Crystal record: HfNb2TiC4 (P2/m)

The starting structure is a calculated one from the Alexandria database (agm004811157).

Method
Structure relaxed by r2SCAN in our DFT code. Relaxed separately: PBEsol (our DFT code) and the machine-learned potential PET-OMat-S.

Computing times, on virtual CPUs of a shared AMD EPYC server
Method | k-points | One run
r2SCAN (our DFT code) | 7×12×7 | 94 s on 1 CPU
PBEsol (our DFT code) | 7×12×7 | 73 s on 1 CPU
TM (VASP) | 7×12×7 | not given
r2SCAN+SOC (our DFT code) | 7×12×7 | 2.3 min on 2 CPUs
HSE06 (our DFT code) | 6×10×6 | 60 s on 4 CPUs
HSEsol (our DFT code) | 6×10×6 | 60 s on 4 CPUs
PET-OMat-S | n/a | under 1 s on 1 CPU
One run is the wall time to compute the 8-atom cell from scratch, at fixed geometry with those k-points, plus any analysis of its bands, orbitals and charges, which differs between methods.

The formation energy's elemental references include diamond-cubic C. The resistivity is only the part that phonons cause in a perfect, ordered crystal, by the Boltzmann equation with harmonic phonons and no thermal expansion. In tests, half of 74 compounds measured 1.1 to 2 times r2SCAN's value, or 1.2 to 2.1 times PBEsol's, in part from their defects. A quarter measured more, carbides often several times as much, and a few about a third less than was computed. Spin-orbit coupling is left out, and can matter with Hf: in tests with Ta, W, Re, Ir and Pt, leaving it out put the resistivity 4 to 36% low. The mean over directions is the inverse of the mean conductivity, and is near a polycrystal's value.

Properties
Method | Formation energy (eV/atom) | Volume per atom (Å³) | Resistivity from phonons at 300 K (mean over directions), in μΩ cm | Bulk modulus (GPa)
r2SCAN | −0.904 | 11.29 | 23.1 | n/a
PBEsol | −0.810 | 11.04 | 19.5 | 288
PET-OMat-S | −0.749 | 11.40 | n/a | 261

It has no band gap in r2SCAN, and the states at the Fermi level are mainly Nb d and C p. It has none in HSE06 or HSEsol either.

Stability
At 0 K, r2SCAN finds no imaginary vibration in a supercell of 128 atoms.

Structure
The crystal is monoclinic (P2/m). Its primitive cell in extended XYZ format, in Å:
8
Lattice="5.4866 0 0.0029 0 3.1712 0 -1.8305 0 5.1882" pbc="T T T"
C 0.028 0 3.894
C 3.628 0 1.297
C 0.943 1.586 1.315
C 2.713 1.586 3.876
Ti 2.743 1.586 0.001
Nb -0.915 1.586 2.594
Nb 1.828 0 2.596
Hf 0 0 0